Relaxed structures: LiZnAs

In LiZnAs, a fraction x of the Zn atoms was replaced by Mg. Every composition used one cell of 12 atoms with 4 of these sites, and the atoms and the lattice relaxed.

Li2MgZnAs2 (P-4m2), relaxed in PBEsol (VASP):
{"group": "P-4m2", "cell": {"a": 4.257, "c": 6.026}, "sites": [["As", "2g", 0, 0.5, 0.2399], ["Li", "1a", 0, 0, 0], ["Li", "1c", 0.5, 0.5, 0.5], ["Mg", "1d", 0, 0, 0.5], ["Zn", "1b", 0.5, 0.5, 0]]}

Li2MgZnAs2 (P-4m2), relaxed in LDA (Quantum ESPRESSO):
{"group": "P-4m2", "cell": {"a": 4.202, "c": 5.948}, "sites": [["As", "2g", 0, 0.5, 0.2397], ["Li", "1a", 0, 0, 0], ["Li", "1c", 0.5, 0.5, 0.5], ["Mg", "1d", 0, 0, 0.5], ["Zn", "1b", 0.5, 0.5, 0]]}

Li2MgZnAs2 (P-4m2), relaxed in PBEsol+D3 (SIESTA):
{"group": "P-4m2", "cell": {"a": 4.241, "c": 5.998}, "sites": [["As", "2g", 0, 0.5, 0.2405], ["Li", "1a", 0, 0, 0], ["Li", "1c", 0.5, 0.5, 0.5], ["Mg", "1d", 0, 0, 0.5], ["Zn", "1b", 0.5, 0.5, 0]]}
